Relaxed structures: CuIn4

Hydrostatic pressure was applied to CuIn4. The atoms and the lattice relaxed at each pressure.

CuIn4 (C2/m), unstable to distortion according to a learned potential, relaxed in r2SCAN (VASP) (doubtful: it relaxed to a cell whose proportions differ from the given one's by over 8%):
{"group": "C2/m", "cell": {"a": 6.159, "b": 3.437, "c": 11.192, "beta": 102.53}, "sites": [["Cu", "2b", 0, 0.5, 0], ["In", "4i", 0.1065, 0, 0.8369], ["In", "4i", 0.2022, 0.5, 0.6112]]}

CuIn4 (C2/m), unstable to distortion according to a learned potential, relaxed in PBE (SIESTA):
{"group": "C2/m", "cell": {"a": 6.03, "b": 3.314, "c": 12.394, "beta": 102.73}, "sites": [["Cu", "2b", 0, 0.5, 0], ["In", "4i", 0.1009, 0, 0.8393], ["In", "4i", 0.1989, 0.5, 0.6141]]}

CuIn4 (C2/m), at 1.5 GPa, relaxed in PBEsol (VASP):
{"group": "C2/m", "cell": {"a": 5.889, "b": 3.179, "c": 11.959, "beta": 103.76}, "sites": [["Cu", "2b", 0, 0.5, 0], ["In", "4i", 0.0959, 0, 0.8367], ["In", "4i", 0.1945, 0.5, 0.6131]]}

CuIn4 (C2/m), at 1.5 GPa, relaxed in PBE (SIESTA):
{"group": "C2/m", "cell": {"a": 5.978, "b": 3.262, "c": 12.281, "beta": 103.18}, "sites": [["Cu", "2b", 0, 0.5, 0], ["In", "4i", 0.0986, 0, 0.8374], ["In", "4i", 0.197, 0.5, 0.6134]]}

CuIn4 (C2/m), at 3 GPa, relaxed in PBEsol (VASP):
{"group": "C2/m", "cell": {"a": 5.837, "b": 3.151, "c": 11.883, "beta": 103.74}, "sites": [["Cu", "2b", 0, 0.5, 0], ["In", "4i", 0.0958, 0, 0.8357], ["In", "4i", 0.1943, 0.5, 0.6127]]}

CuIn4 (C2/m), at 3 GPa, relaxed in PBE (SIESTA):
{"group": "C2/m", "cell": {"a": 5.923, "b": 3.224, "c": 12.178, "beta": 103.26}, "sites": [["Cu", "2b", 0, 0.5, 0], ["In", "4i", 0.0976, 0, 0.8359], ["In", "4i", 0.1961, 0.5, 0.6129]]}

CuIn4 (C2/m), at 6 GPa, relaxed in PBEsol (VASP):
{"group": "C2/m", "cell": {"a": 5.743, "b": 3.105, "c": 11.762, "beta": 103.51}, "sites": [["Cu", "2b", 0, 0.5, 0], ["In", "4i", 0.0955, 0, 0.8341], ["In", "4i", 0.1943, 0.5, 0.612]]}

CuIn4 (C2/m), at 6 GPa, relaxed in PBE (SIESTA):
{"group": "C2/m", "cell": {"a": 5.824, "b": 3.165, "c": 12.016, "beta": 103.21}, "sites": [["Cu", "2b", 0, 0.5, 0], ["In", "4i", 0.0968, 0, 0.8338], ["In", "4i", 0.1956, 0.5, 0.612]]}
